Relaxed structures: Cd2Hg3Se2Te3

In Cd2Hg3Se2Te3, every Hg atom was replaced by Mg, Zn or Pb. Each began in the structure of Cd2Hg3Se2Te3, and the atoms and the lattice relaxed within its symmetry.

Cd2Hg3Se2Te3 (Cm), relaxed in revPBE (SIESTA):
{"group": "Cm", "cell": {"a": 15.231, "b": 4.595, "c": 11.219, "beta": 119.44}, "sites": [["Cd", "2a", 0.0925, 0.5, 0.4003], ["Cd", "2a", 0.3097, 0.5, 0.2002], ["Hg", "2a", 0.0007, 0, 0.0132], ["Hg", "2a", 0.1921, 0, 0.7844], ["Hg", "2a", 0.4056, 0, 0.6009], ["Se", "2a", 0.0039, 0, 0.2587], ["Se", "2a", 0.098, 0.5, 0.6456], ["Te", "2a", 0.1999, 0, 0.0458], ["Te", "2a", 0.2981, 0.5, 0.4483], ["Te", "2a", 0.3996, 0, 0.8526]]}

Cd2Mg3Se2Te3 (Cm), relaxed in PBE (our DFT code):
{"group": "Cm", "cell": {"a": 14.937, "b": 4.508, "c": 11.006, "beta": 119.77}, "sites": [["Cd", "2a", 0.097, 0.5, 0.4005], ["Cd", "2a", 0.3055, 0.5, 0.1966], ["Mg", "2a", 0.1878, 0, 0.7776], ["Mg", "2a", 0.4129, 0, 0.6091], ["Mg", "2a", 0.4976, 0.5, 0.0158], ["Se", "2a", 0.0036, 0, 0.2557], ["Se", "2a", 0.0996, 0.5, 0.6485], ["Te", "2a", 0.1935, 0, 0.0372], ["Te", "2a", 0.3053, 0.5, 0.4554], ["Te", "2a", 0.3972, 0, 0.8536]]}

Cd2Mg3Se2Te3 (Cm), relaxed in revPBE (SIESTA):
{"group": "Cm", "cell": {"a": 15.086, "b": 4.549, "c": 11.108, "beta": 119.77}, "sites": [["Cd", "2a", 0.0964, 0.5, 0.4004], ["Cd", "2a", 0.3058, 0.5, 0.1963], ["Mg", "2a", 0.189, 0, 0.7794], ["Mg", "2a", 0.4117, 0, 0.6072], ["Mg", "2a", 0.4982, 0.5, 0.0164], ["Se", "2a", 0.0035, 0, 0.2567], ["Se", "2a", 0.0994, 0.5, 0.6478], ["Te", "2a", 0.1942, 0, 0.0385], ["Te", "2a", 0.3038, 0.5, 0.4537], ["Te", "2a", 0.398, 0, 0.8536]]}

Cd2Zn3Se2Te3 (Cm), relaxed in PBE (our DFT code):
{"group": "Cm", "cell": {"a": 14.477, "b": 4.365, "c": 10.7, "beta": 119.27}, "sites": [["Cd", "2a", 0.0996, 0.5, 0.4018], ["Cd", "2a", 0.3052, 0.5, 0.1968], ["Se", "2a", 0.0041, 0, 0.2435], ["Se", "2a", 0.1003, 0.5, 0.6552], ["Te", "2a", 0.1851, 0, 0.0295], ["Te", "2a", 0.316, 0.5, 0.4686], ["Te", "2a", 0.3935, 0, 0.8516], ["Zn", "2a", 0.1884, 0, 0.7828], ["Zn", "2a", 0.4158, 0, 0.6164], ["Zn", "2a", 0.4919, 0.5, 0.0037]]}

Cd2Zn3Se2Te3 (Cm), relaxed in revPBE (SIESTA):
{"group": "Cm", "cell": {"a": 14.601, "b": 4.4, "c": 10.783, "beta": 119.33}, "sites": [["Cd", "2a", 0.0998, 0.5, 0.4023], ["Cd", "2a", 0.3052, 0.5, 0.196], ["Se", "2a", 0.0043, 0, 0.2446], ["Se", "2a", 0.1009, 0.5, 0.6558], ["Te", "2a", 0.1848, 0, 0.0294], ["Te", "2a", 0.3158, 0.5, 0.4679], ["Te", "2a", 0.3934, 0, 0.8513], ["Zn", "2a", 0.1882, 0, 0.7824], ["Zn", "2a", 0.4158, 0, 0.6157], ["Zn", "2a", 0.4918, 0.5, 0.0044]]}

Cd2Pb3Se2Te3 (Cm), unstable to distortion according to a learned potential, relaxed in PBE (our DFT code):
{"group": "Cm", "cell": {"a": 14.629, "b": 4.612, "c": 13.241, "beta": 119.5}, "sites": [["Cd", "2a", 0.1959, 0, 0.7967], ["Cd", "2a", 0.4088, 0, 0.5983], ["Pb", "2a", 0.0114, 0, 0.9649], ["Pb", "2a", 0.0998, 0.5, 0.4109], ["Pb", "2a", 0.3216, 0.5, 0.2194], ["Se", "2a", 0.3885, 0, 0.3807], ["Se", "2a", 0.4885, 0.5, 0.7112], ["Te", "2a", 0.0906, 0.5, 0.1482], ["Te", "2a", 0.2037, 0, 0.5816], ["Te", "2a", 0.2912, 0.5, 0.9381]]}

Cd2Pb3Se2Te3 (Cm), unstable to distortion according to a learned potential, relaxed in revPBE (SIESTA) (doubtful: it relaxed to a cell whose proportions differ from the given one's by over 8%):
{"group": "Cm", "cell": {"a": 15.057, "b": 4.697, "c": 13.163, "beta": 119.86}, "sites": [["Cd", "2a", 0.0893, 0.5, 0.3999], ["Cd", "2a", 0.3056, 0.5, 0.2027], ["Pb", "2a", 0.1825, 0, 0.7836], ["Pb", "2a", 0.3981, 0, 0.5878], ["Pb", "2a", 0.4959, 0.5, 0.0381], ["Se", "2a", 0.0091, 0, 0.2882], ["Se", "2a", 0.1073, 0.5, 0.6191], ["Te", "2a", 0.212, 0, 0.0621], ["Te", "2a", 0.2898, 0.5, 0.4157], ["Te", "2a", 0.4102, 0, 0.8528]]}

Cd2Pb3Se2Te3 (Cm), held on the lattice of Cd2Hg3Se2Te3, relaxed in r2SCAN (our DFT code):
{"group": "Cm", "cell": {"a": 15.028, "b": 4.539, "c": 11.08, "beta": 119.76}, "sites": [["Cd", "2a", 0.0791, 0.5, 0.4053], ["Cd", "2a", 0.2911, 0.5, 0.1243], ["Pb", "2a", 0.0669, 0, 0.129], ["Pb", "2a", 0.2146, 0, 0.7298], ["Pb", "2a", 0.3805, 0, 0.6011], ["Se", "2a", 0.0824, 0.5, 0.6454], ["Se", "2a", 0.4801, 0.5, 0.3135], ["Te", "2a", 0.1946, 0, 0.9784], ["Te", "2a", 0.2595, 0.5, 0.387], ["Te", "2a", 0.4514, 0, 0.9362]]}

Cd2Pb3Se2Te3 (Cm), held on the lattice of Cd2Hg3Se2Te3, relaxed in PBE (our DFT code):
{"group": "Cm", "cell": {"a": 15.195, "b": 4.588, "c": 11.204, "beta": 119.69}, "sites": [["Cd", "2a", 0.0794, 0.5, 0.4064], ["Cd", "2a", 0.2913, 0.5, 0.1265], ["Pb", "2a", 0.064, 0, 0.126], ["Pb", "2a", 0.2155, 0, 0.7327], ["Pb", "2a", 0.3803, 0, 0.5983], ["Se", "2a", 0.0838, 0.5, 0.6464], ["Se", "2a", 0.4802, 0.5, 0.3141], ["Te", "2a", 0.1954, 0, 0.9815], ["Te", "2a", 0.2588, 0.5, 0.3868], ["Te", "2a", 0.4514, 0, 0.9313]]}
